HfZrNi2Au2Al2 (P-3m1)

HfZrNi2Au2Al2 was derived from ZrNiAuAl (P-3m1) by making a 2 + 2 superlattice of Zr and Hf (0001) planes.

Method
VASP relaxed the cell in r2SCAN, with PBE PAW potentials (Al, Ni, Zr_sv, Hf_pv, Au), a 450 eV cutoff, Gaussian smearing of 0.1 eV. A copy was also relaxed with the machine-learned potential PET-OMat-S.

Computing times, on virtual CPUs of a shared Intel Xeon server
Method | k-points | One run
r2SCAN (VASP) | 9×9×2 | 3 min on 16 CPUs
r2SCAN-L (VASP) | 9×9×2 | 27 min on 6 CPUs
r2SCAN+rVV10 (VASP) | 9×9×2 | 16 min on 6 CPUs
PET-OMat-S | n/a | under 1 s on 1 CPU
One run is the wall time to compute the 16-atom cell from scratch, at fixed geometry with those k-points, plus any analysis of its bands, orbitals and charges, which differs between methods.

The properties listed below are for a state with no moment on Ni. The density of states is a broadened average over interpolated bands, and can be 20% or more from the value at the Fermi level itself.

Structure
The crystal is trigonal (P-3m1). Its primitive cell in POSCAR format:
HfZrNi2Au2Al2
1.0
4.2474 0 0
-2.1237 3.6784 0
0 0 16.721
Al Ni Hf Zr Au
4 4 2 2 4
Direct
0 0 0.0015
0 0 0.4985
0 0 0.25
0 0 0.75
0.3333 0.6667 0.4604
0.3333 0.6667 0.9638
0.6667 0.3333 0.0396
0.6667 0.3333 0.5362
0.3333 0.6667 0.1136
0.6667 0.3333 0.3864
0.3333 0.6667 0.6127
0.6667 0.3333 0.8873
0.3333 0.6667 0.3
0.3333 0.6667 0.8002
0.6667 0.3333 0.2
0.6667 0.3333 0.6998

Stability
At 0 K, PET-OMat-S finds no imaginary vibration in a supercell of 64 atoms.

Properties
Property | r2SCAN | PET-OMat-S
Formation energy (eV/atom) | −0.636 | −0.603
Volume per atom (Å³) | 16.33 | 16.63
Bulk modulus (GPa) | n/a | 140
Density of states within 0.4 eV of E_F (states/eV per atom) | 0.44 | n/a

It has no band gap in r2SCAN.